Relaxed structures: WReTe4

In WReTe4, every Te atom was replaced by S or Se. Each began in the structure of WReTe4, and the atoms and the lattice relaxed within its symmetry.

WReTe4 (Pm), unstable to distortion according to a learned potential, relaxed in optB88-vdW (CP2K):
{"group": "Pm", "cell": {"a": 6.303, "b": 3.601, "c": 14.421, "beta": 90.03}, "sites": [["Re", "1b", 0.4286, 0.5, 0.001], ["Re", "1b", 0.9311, 0.5, 0.5141], ["Te", "1a", 0.1723, 0, 0.4063], ["Te", "1a", 0.329, 0, 0.8637], ["Te", "1a", 0.67, 0, 0.1088], ["Te", "1a", 0.8318, 0, 0.6514], ["Te", "1b", 0.1706, 0.5, 0.1514], ["Te", "1b", 0.3252, 0.5, 0.6106], ["Te", "1b", 0.6728, 0.5, 0.3636], ["Te", "1b", 0.8224, 0.5, 0.9045], ["W", "1a", 0.0719, 0, 0.0136], ["W", "1a", 0.5744, 0, 0.5015]]}

WReS4 (Pm), unstable to distortion according to a learned potential, relaxed in PBE+D3(BJ) (GPAW):
{"group": "Pm", "cell": {"a": 5.64, "b": 3.17, "c": 11.983, "beta": 96.54}, "sites": [["Re", "1b", 0.4494, 0.5, 0.9976], ["Re", "1b", 0.9529, 0.5, 0.488], ["S", "1a", 0.1975, 0, 0.6026], ["S", "1a", 0.3638, 0, 0.1372], ["S", "1a", 0.6371, 0, 0.8826], ["S", "1a", 0.8022, 0, 0.3481], ["S", "1b", 0.1318, 0.5, 0.8479], ["S", "1b", 0.3029, 0.5, 0.3814], ["S", "1b", 0.705, 0.5, 0.6369], ["S", "1b", 0.852, 0.5, 0.1029], ["W", "1a", 0.0487, 0, 0.9878], ["W", "1a", 0.5568, 0, 0.4965]]}

WReS4 (Pm), unstable to distortion according to a learned potential, relaxed in optB88-vdW (CP2K):
{"group": "Pm", "cell": {"a": 5.674, "b": 3.219, "c": 12.425, "beta": 95.68}, "sites": [["Re", "1b", 0.4478, 0.5, 0.9974], ["Re", "1b", 0.9523, 0.5, 0.4878], ["S", "1a", 0.1924, 0, 0.5991], ["S", "1a", 0.3602, 0, 0.1327], ["S", "1a", 0.6388, 0, 0.886], ["S", "1a", 0.8078, 0, 0.3525], ["S", "1b", 0.1333, 0.5, 0.8525], ["S", "1b", 0.3095, 0.5, 0.3851], ["S", "1b", 0.6987, 0.5, 0.6323], ["S", "1b", 0.8502, 0.5, 0.0994], ["W", "1a", 0.0502, 0, 0.9881], ["W", "1a", 0.5587, 0, 0.4965]]}

WReSe4 (Pm), unstable to distortion according to a learned potential, relaxed in optB88-vdW (CP2K):
{"group": "Pm", "cell": {"a": 5.92, "b": 3.328, "c": 13.363, "beta": 94.53}, "sites": [["Re", "1b", 0.4398, 0.5, 0.9979], ["Re", "1b", 0.9455, 0.5, 0.4873], ["Se", "1a", 0.193, 0, 0.598], ["Se", "1a", 0.35, 0, 0.134], ["Se", "1a", 0.6468, 0, 0.8871], ["Se", "1a", 0.8091, 0, 0.3511], ["Se", "1b", 0.1425, 0.5, 0.8511], ["Se", "1b", 0.3102, 0.5, 0.3863], ["Se", "1b", 0.699, 0.5, 0.6338], ["Se", "1b", 0.8409, 0.5, 0.0983], ["W", "1a", 0.0567, 0, 0.9873], ["W", "1a", 0.5665, 0, 0.4974]]}
